Relaxed structures: Fe3Si

In Fe3Si, one Fe atom in 24 (next to 4 Fe and 4 Si) was replaced by Na or Hf. All runs used one cell of 32 atoms, in which the atoms and the lattice relaxed.

Na substituting for Fe (next to 4 Fe and 4 Si) in Fe3Si (Fm-3m), 1 in 24, spin-polarized, relaxed in r2SCAN:
{"group": "F-43m", "cell": {"a": 11.364}, "sites": [["Fe", "4b", 0, 0, 0.5], ["Fe", "4c", 0.25, 0.25, 0.25], ["Fe", "4d", 0.25, 0.25, 0.75], ["Fe", "16e", 0.1246, 0.1246, 0.6246], ["Fe", "16e", 0.1298, 0.1298, 0.1298], ["Fe", "24f", 0, 0, 0.2507], ["Fe", "24g", 0.0006, 0.25, 0.25], ["Na", "4a", 0, 0, 0], ["Si", "16e", 0.1221, 0.1221, 0.3779], ["Si", "16e", 0.1333, 0.1333, 0.8667]]}

Na substituting for Fe (next to 4 Fe and 4 Si) in Fe3Si (Fm-3m), 1 in 24, spin-polarized, relaxed in PBEsol:
{"group": "F-43m", "cell": {"a": 11.118}, "sites": [["Fe", "4b", 0, 0, 0.5], ["Fe", "4c", 0.25, 0.25, 0.25], ["Fe", "4d", 0.25, 0.25, 0.75], ["Fe", "16e", 0.1243, 0.1243, 0.6243], ["Fe", "16e", 0.1274, 0.1274, 0.1274], ["Fe", "24f", 0, 0, 0.251], ["Fe", "24g", 0.0002, 0.25, 0.75], ["Na", "4a", 0, 0, 0], ["Si", "16e", 0.1246, 0.1246, 0.3754], ["Si", "16e", 0.1301, 0.1301, 0.8699]]}

Na substituting for Fe (next to 4 Fe and 4 Si) in Fe3Si (Fm-3m), 1 in 24, spin-polarized, relaxed in r2SCAN+rVV10:
{"group": "F-43m", "cell": {"a": 11.327}, "sites": [["Fe", "4b", 0, 0, 0.5], ["Fe", "4c", 0.25, 0.25, 0.25], ["Fe", "4d", 0.25, 0.25, 0.75], ["Fe", "16e", 0.1246, 0.1246, 0.6246], ["Fe", "16e", 0.1295, 0.1295, 0.1295], ["Fe", "24f", 0, 0, 0.2507], ["Fe", "24g", 0.0007, 0.25, 0.25], ["Na", "4a", 0, 0, 0], ["Si", "16e", 0.1223, 0.1223, 0.3777], ["Si", "16e", 0.1329, 0.1329, 0.8671]]}

Na substituting for Fe (next to 4 Fe and 4 Si) in Fe3Si (Fm-3m), 1 in 24, spin-polarized, relaxed in HSE06:
{"group": "F-43m", "cell": {"a": 11.56}, "sites": [["Fe", "4b", 0, 0, 0.5], ["Fe", "4c", 0.25, 0.25, 0.25], ["Fe", "4d", 0.25, 0.25, 0.75], ["Fe", "16e", 0.1244, 0.1244, 0.6244], ["Fe", "16e", 0.1311, 0.1311, 0.1311], ["Fe", "24f", 0, 0, 0.2479], ["Fe", "24g", 0.0023, 0.25, 0.25], ["Na", "4a", 0, 0, 0], ["Si", "16e", 0.1172, 0.1172, 0.3828], ["Si", "16e", 0.1367, 0.1367, 0.8633]]}

Hf substituting for Fe (next to 4 Fe and 4 Si) in Fe3Si (Fm-3m), 1 in 24, spin-polarized, relaxed in r2SCAN:
{"group": "F-43m", "cell": {"a": 11.398}, "sites": [["Fe", "4b", 0, 0, 0.5], ["Fe", "4c", 0.25, 0.25, 0.25], ["Fe", "4d", 0.25, 0.25, 0.75], ["Fe", "16e", 0.1244, 0.1244, 0.6244], ["Fe", "16e", 0.1301, 0.1301, 0.1301], ["Fe", "24f", 0, 0, 0.2489], ["Fe", "24g", 0.0021, 0.25, 0.25], ["Hf", "4a", 0, 0, 0], ["Si", "16e", 0.1223, 0.1223, 0.3777], ["Si", "16e", 0.1353, 0.1353, 0.8648]]}

Hf substituting for Fe (next to 4 Fe and 4 Si) in Fe3Si (Fm-3m), 1 in 24, spin-polarized, relaxed in PBEsol:
{"group": "F-43m", "cell": {"a": 11.176}, "sites": [["Fe", "4b", 0, 0, 0.5], ["Fe", "4c", 0.25, 0.25, 0.25], ["Fe", "4d", 0.25, 0.25, 0.75], ["Fe", "16e", 0.1237, 0.1237, 0.6237], ["Fe", "16e", 0.1302, 0.1302, 0.1302], ["Fe", "24f", 0, 0, 0.2485], ["Fe", "24g", 0.0008, 0.25, 0.25], ["Hf", "4a", 0, 0, 0], ["Si", "16e", 0.124, 0.124, 0.376], ["Si", "16e", 0.1336, 0.1336, 0.8664]]}

Hf substituting for Fe (next to 4 Fe and 4 Si) in Fe3Si (Fm-3m), 1 in 24, spin-polarized, relaxed in r2SCAN+rVV10:
{"group": "F-43m", "cell": {"a": 11.359}, "sites": [["Fe", "4b", 0, 0, 0.5], ["Fe", "4c", 0.25, 0.25, 0.25], ["Fe", "4d", 0.25, 0.25, 0.75], ["Fe", "16e", 0.1244, 0.1244, 0.6244], ["Fe", "16e", 0.13, 0.13, 0.13], ["Fe", "24f", 0, 0, 0.249], ["Fe", "24g", 0.0021, 0.25, 0.25], ["Hf", "4a", 0, 0, 0], ["Si", "16e", 0.1226, 0.1226, 0.3774], ["Si", "16e", 0.135, 0.135, 0.865]]}
